Relaxed structures: HfZrTaS6

Biaxial strain was applied to a sheet of HfZrTaS6 in its plane. Positive strain is tensile. Only the atoms relaxed in the strained cells.

A sheet of HfZrTaS6, +0.75% biaxial strain in its plane, relaxed in PBE (VASP):
9
Lattice="-9.4981 0.0016 0 0.6733 -3.5139 0 0 0 16.0194" pbc="T T F"
S -8.051 -1.543 6.52
S -2.057 -0.394 6.528
S -4.823 -2.745 6.564
Zr -8.803 -3.508 8.016
Hf -2.731 -2.345 8.002
Ta -6.121 -1.173 8.019
S -6.705 -3.106 9.485
S -0.701 -1.956 9.497
S -4.132 -0.792 9.475

A sheet of HfZrTaS6, +1.5% biaxial strain in its plane, relaxed in PBE (VASP):
9
Lattice="-9.5688 0.0016 0 0.6783 -3.54 0 0 0 16.0194" pbc="T T F"
S -8.109 -1.554 6.531
S -2.072 -0.397 6.541
S -4.86 -2.766 6.575
Zr -8.867 -3.534 8.018
Hf -2.752 -2.362 8
Ta -6.168 -1.182 8.02
S -6.753 -3.129 9.475
S -0.707 -1.97 9.484
S -4.164 -0.798 9.462

A sheet of HfZrTaS6, +3% biaxial strain in its plane, relaxed in PBE (VASP):
9
Lattice="-9.7102 0.0016 0 0.6883 -3.5924 0 0 0 16.0194" pbc="T T F"
S -4.934 -2.807 6.599
S -8.225 -1.576 6.553
S -2.103 -0.403 6.567
Zr -8.995 -3.586 8.021
Hf -2.794 -2.397 7.997
Ta -6.263 -1.2 8.021
S -4.227 -0.81 9.437
S -6.851 -3.175 9.454
S -0.717 -2 9.458
